Computed properties of Cs2CaS2O8 (R-3m)

Cs2CaS2O8 was derived from Rb2PbSe2O8 (R-3m) by replacing Rb by Cs, then replacing Se by S, then replacing Pb by Ca.

Structure relaxed by r2SCAN in our DFT code. Also run on that structure: the hybrid HSE06 (VASP). Relaxed separately: PBEsol (our DFT code).

Computing times, on virtual CPUs of a shared AMD EPYC server
Method | k-points | One run
r2SCAN (our DFT code) | 6×6×6 | 60 s on 1 CPU
PBEsol (our DFT code) | 6×6×6 | 32 s on 1 CPU
TASK (VASP) | 6×6×6 | not given
mBJ (VASP) | 6×6×6 | not given
HSE06 (VASP) | 3×3×3 | not given
RS-DDH (VASP) | 3×3×3 | not given
HSE06+BSE (VASP) | 4×4×4 | not given
One run is the wall time to compute the 13-atom cell from scratch, at fixed geometry with those k-points, plus any analysis of its bands, orbitals and charges, which differs between methods. One run of RS-DDH (VASP) leaves out the run for its permittivity. The time of a method with +BSE in its name includes its semilocal bands and screening, but not the run whose gap it borrows.

A machine-learned potential finds that this structure, once disturbed, distorts and gains at least 9 meV per atom. The formation energy's elemental references include the S8 molecule.

The crystal is trigonal (R-3m). Its primitive cell in POSCAR format:
Cs2CaS2O8
1.0
5.5613 0 0
-2.7806 -4.8162 0
0 3.2108 -7.8285
O S Cs Ca
8 2 2 1
Direct
0.6762 0.3525 0.0287
0.3238 0.6475 0.9713
0.6993 0.9609 0.2225
0.3007 0.0391 0.7775
0.2616 0.5231 0.2225
0.7384 0.4769 0.7775
0.2616 0.9609 0.2225
0.7384 0.0391 0.7775
0.614 0.228 0.842
0.386 0.772 0.158
0.7959 0.5918 0.3878
0.2041 0.4082 0.6122
0 0 0

Band gap (eV): r2SCAN gives 6.33, HSE06 gives 7.41, PBEsol gives 5.63
Formation energy (eV/atom): r2SCAN gives −2.165, PBEsol gives −2.086
Volume per atom (Å³): r2SCAN gives 16.13, PBEsol gives 15.86
Bulk modulus (GPa): PBEsol gives 27
Harmonic-mean electron mass (m_e): r2SCAN gives 0.578, PBEsol gives 0.508

In r2SCAN the gap is direct; the valence edge is mainly O p. The hybrid RS-DDH in the program VASP disagrees on the band gap, giving 9.32 eV. Excitons were added by the Bethe-Salpeter equation (HSE06+BSE, in VASP), on PBEsol bands moved rigidly to the gap of HSE06. In tests, such excitons' binding energies lay up to 35% above those of published calculations. The ions are held still. In a polar crystal their screening weakens the real binding, at times severalfold if it is well under 1 eV. The equation's k-mesh and limited bands can put its refractive index 5% off, or 10% near the absorption edge. HSE06's gap is often 1 to 3 eV too narrow in a wide-gap crystal, and about 1 eV in a thin film, which puts the excitons too low by as much, and an index up to 15% too high. In HSE06+BSE, the lowest direct exciton's binding energy is 1.12 eV and the mean refractive index at 589 nm is 1.71. The binding energy counts from the smallest direct gap, and that exciton is dark or weak.

At 0 K, r2SCAN finds it unstable, with imaginary vibration at the zone centre (down to 54i cm⁻¹).